Relaxed structures: MgAl2O4

In MgAl2O4, one Mg atom in 8 was replaced by Co, Ni or Pt. All runs used one cell of 56 atoms, in which the atoms and the lattice relaxed.

Co substituting for Mg in MgAl2O4 (Fd-3m), 1 in 8, spin-polarized, relaxed in r2SCAN:
{"group": "P-43m", "cell": {"a": 8.086}, "sites": [["Al", "4e", 0.125, 0.125, 0.125], ["Al", "12i", 0.1246, 0.3751, 0.3751], ["Co", "1b", 0.5, 0.5, 0.5], ["Mg", "3d", 0, 0, 0.5], ["Mg", "4e", 0.2505, 0.2505, 0.7495], ["O", "4e", 0.1116, 0.1116, 0.8884], ["O", "4e", 0.3607, 0.3607, 0.3607], ["O", "12i", 0.1113, 0.3887, 0.6113], ["O", "12i", 0.1386, 0.1386, 0.3614]]}

Co substituting for Mg in MgAl2O4 (Fd-3m), 1 in 8, spin-polarized, relaxed in PBEsol:
{"group": "P-43m", "cell": {"a": 8.104}, "sites": [["Al", "4e", 0.1251, 0.1251, 0.1251], ["Al", "12i", 0.1248, 0.3753, 0.3753], ["Co", "1b", 0.5, 0.5, 0.5], ["Mg", "3d", 0, 0, 0.5], ["Mg", "4e", 0.2508, 0.2508, 0.7492], ["O", "4e", 0.1117, 0.1117, 0.8883], ["O", "4e", 0.3616, 0.3616, 0.3616], ["O", "12i", 0.1112, 0.3886, 0.6114], ["O", "12i", 0.1389, 0.1389, 0.3617]]}

Ni substituting for Mg in MgAl2O4 (Fd-3m), 1 in 8, spin-polarized, relaxed in r2SCAN:
{"group": "P-43m", "cell": {"a": 8.083}, "sites": [["Al", "4e", 0.125, 0.125, 0.125], ["Al", "12i", 0.1247, 0.3753, 0.3753], ["Mg", "3d", 0, 0, 0.5], ["Mg", "4e", 0.2508, 0.2508, 0.7492], ["Ni", "1b", 0.5, 0.5, 0.5], ["O", "4e", 0.1116, 0.1116, 0.8884], ["O", "4e", 0.3612, 0.3612, 0.3612], ["O", "12i", 0.1112, 0.3886, 0.6114], ["O", "12i", 0.1388, 0.1388, 0.3616]]}

Ni substituting for Mg in MgAl2O4 (Fd-3m), 1 in 8, spin-polarized, relaxed in PBEsol:
{"group": "P-43m", "cell": {"a": 8.103}, "sites": [["Al", "4e", 0.1251, 0.1251, 0.1251], ["Al", "12i", 0.1248, 0.3755, 0.3755], ["Mg", "3d", 0, 0, 0.5], ["Mg", "4e", 0.2511, 0.2511, 0.7489], ["Ni", "1b", 0.5, 0.5, 0.5], ["O", "4e", 0.1117, 0.1117, 0.8883], ["O", "4e", 0.3618, 0.3618, 0.3618], ["O", "12i", 0.1111, 0.3886, 0.6114], ["O", "12i", 0.139, 0.139, 0.3617]]}

Pt substituting for Mg in MgAl2O4 (Fd-3m), 1 in 8, spin-polarized, relaxed in r2SCAN:
{"group": "P-43m", "cell": {"a": 8.124}, "sites": [["Al", "4e", 0.1242, 0.1242, 0.1242], ["Al", "12i", 0.1213, 0.3734, 0.3734], ["Mg", "3d", 0, 0, 0.5], ["Mg", "4e", 0.2511, 0.2511, 0.7489], ["O", "4e", 0.1115, 0.1115, 0.8885], ["O", "4e", 0.3518, 0.3518, 0.3518], ["O", "12i", 0.1115, 0.3891, 0.6109], ["O", "12i", 0.1367, 0.1367, 0.3601], ["Pt", "1b", 0.5, 0.5, 0.5]]}

Pt substituting for Mg in MgAl2O4 (Fd-3m), 1 in 8, spin-polarized, relaxed in PBEsol:
{"group": "P-43m", "cell": {"a": 8.142}, "sites": [["Al", "4e", 0.1243, 0.1243, 0.1243], ["Al", "12i", 0.1215, 0.3737, 0.3737], ["Mg", "3d", 0, 0, 0.5], ["Mg", "4e", 0.2514, 0.2514, 0.7486], ["O", "4e", 0.1117, 0.1117, 0.8883], ["O", "4e", 0.3525, 0.3525, 0.3525], ["O", "12i", 0.1115, 0.3891, 0.6109], ["O", "12i", 0.1369, 0.1369, 0.3603], ["Pt", "1b", 0.5, 0.5, 0.5]]}
